Relaxed structures: PdNi2Al

A uniaxial stress strained PdNi2Al along [001]. Positive strain is tensile. The atoms and the rest of the lattice relaxed, so that the only stress is the imposed one.

PdNi2Al (P4/mmm), spin-polarized, relaxed in r2SCAN:
{"group": "P4/mmm", "cell": {"a": 3.621, "c": 3.722}, "sites": [["Al", "1c", 0.5, 0.5, 0], ["Ni", "2e", 0, 0.5, 0.5], ["Pd", "1a", 0, 0, 0]]}

PdNi2Al (P4/mmm), spin-polarized, relaxed in HSE06:
{"group": "P4/mmm", "cell": {"a": 3.583, "c": 3.964}, "sites": [["Al", "1c", 0.5, 0.5, 0], ["Ni", "2e", 0, 0.5, 0.5], ["Pd", "1a", 0, 0, 0]]}

PdNi2Al (P4/mmm), -0.5% uniaxial strain along [001], spin-polarized, relaxed in r2SCAN:
{"group": "P4/mmm", "cell": {"a": 3.628, "c": 3.704}, "sites": [["Al", "1c", 0.5, 0.5, 0], ["Ni", "2e", 0, 0.5, 0.5], ["Pd", "1a", 0, 0, 0]]}

PdNi2Al (P4/mmm), -0.5% uniaxial strain along [001], spin-polarized, relaxed in PBEsol:
{"group": "P4/mmm", "cell": {"a": 3.619, "c": 3.682}, "sites": [["Al", "1c", 0.5, 0.5, 0], ["Ni", "2e", 0, 0.5, 0.5], ["Pd", "1a", 0, 0, 0]]}

PdNi2Al (P4/mmm), -0.5% uniaxial strain along [001], spin-polarized, relaxed in HSE06:
{"group": "P4/mmm", "cell": {"a": 3.587, "c": 3.945}, "sites": [["Al", "1c", 0.5, 0.5, 0], ["Ni", "2e", 0, 0.5, 0.5], ["Pd", "1a", 0, 0, 0]]}

PdNi2Al (P4/mmm), -1% uniaxial strain along [001], spin-polarized, relaxed in r2SCAN:
{"group": "P4/mmm", "cell": {"a": 3.635, "c": 3.685}, "sites": [["Al", "1c", 0.5, 0.5, 0], ["Ni", "2e", 0, 0.5, 0.5], ["Pd", "1a", 0, 0, 0]]}

PdNi2Al (P4/mmm), -1% uniaxial strain along [001], spin-polarized, relaxed in PBEsol:
{"group": "P4/mmm", "cell": {"a": 3.626, "c": 3.664}, "sites": [["Al", "1c", 0.5, 0.5, 0], ["Ni", "2e", 0, 0.5, 0.5], ["Pd", "1a", 0, 0, 0]]}

PdNi2Al (P4/mmm), -1% uniaxial strain along [001], spin-polarized, relaxed in HSE06:
{"group": "P4/mmm", "cell": {"a": 3.592, "c": 3.925}, "sites": [["Al", "1c", 0.5, 0.5, 0], ["Ni", "2e", 0, 0.5, 0.5], ["Pd", "1a", 0, 0, 0]]}

PdNi2Al (P4/mmm), -1% uniaxial strain along [001], spin-polarized, relaxed in HISS (doubtful):
{"group": "P4/mmm", "cell": {"a": 3.693, "c": 3.993}, "sites": [["Al", "1c", 0.5, 0.5, 0], ["Ni", "2e", 0, 0.5, 0.5], ["Pd", "1a", 0, 0, 0]]}

PdNi2Al (P4/mmm), -1.5% uniaxial strain along [001], spin-polarized, relaxed in r2SCAN:
{"group": "P4/mmm", "cell": {"a": 3.642, "c": 3.667}, "sites": [["Al", "1c", 0.5, 0.5, 0], ["Ni", "2e", 0, 0.5, 0.5], ["Pd", "1a", 0, 0, 0]]}

PdNi2Al (P4/mmm), -1.5% uniaxial strain along [001], spin-polarized, relaxed in PBEsol:
{"group": "P4/mmm", "cell": {"a": 3.634, "c": 3.645}, "sites": [["Al", "1c", 0.5, 0.5, 0], ["Ni", "2e", 0, 0.5, 0.5], ["Pd", "1a", 0, 0, 0]]}

PdNi2Al (P4/mmm), -1.5% uniaxial strain along [001], spin-polarized, relaxed in HSE06:
{"group": "P4/mmm", "cell": {"a": 3.597, "c": 3.905}, "sites": [["Al", "1c", 0.5, 0.5, 0], ["Ni", "2e", 0, 0.5, 0.5], ["Pd", "1a", 0, 0, 0]]}

PdNi2Al (P4/mmm), -1.5% uniaxial strain along [001], spin-polarized, relaxed in HISS (doubtful: it relaxed to a cell whose proportions differ from the given one's by over 8%):
{"group": "P4/mmm", "cell": {"a": 3.59, "c": 3.973}, "sites": [["Al", "1c", 0.5, 0.5, 0], ["Ni", "2e", 0, 0.5, 0.5], ["Pd", "1a", 0, 0, 0]]}

PdNi2Al (P4/mmm), -1.5% uniaxial strain along [001], other dimensions held, spin-polarized, relaxed in r2SCAN:
{"group": "P4/mmm", "cell": {"a": 3.621, "c": 3.667}, "sites": [["Al", "1c", 0.5, 0.5, 0], ["Ni", "2e", 0, 0.5, 0.5], ["Pd", "1a", 0, 0, 0]]}

PdNi2Al (P4/mmm), -1.5% uniaxial strain along [001], other dimensions held, spin-polarized, relaxed in PBEsol:
{"group": "P4/mmm", "cell": {"a": 3.613, "c": 3.645}, "sites": [["Al", "1c", 0.5, 0.5, 0], ["Ni", "2e", 0, 0.5, 0.5], ["Pd", "1a", 0, 0, 0]]}

PdNi2Al (P4/mmm), -1.5% uniaxial strain along [001], other dimensions held, spin-polarized, relaxed in HSE06:
{"group": "P4/mmm", "cell": {"a": 3.583, "c": 3.905}, "sites": [["Al", "1c", 0.5, 0.5, 0], ["Ni", "2e", 0, 0.5, 0.5], ["Pd", "1a", 0, 0, 0]]}

PdNi2Al (P4/mmm), -1.5% uniaxial strain along [001], other dimensions held, spin-polarized, relaxed in HISS (doubtful: it relaxed to a cell whose proportions differ from the given one's by over 8%):
{"group": "P4/mmm", "cell": {"a": 3.558, "c": 3.973}, "sites": [["Al", "1c", 0.5, 0.5, 0], ["Ni", "2e", 0, 0.5, 0.5], ["Pd", "1a", 0, 0, 0]]}
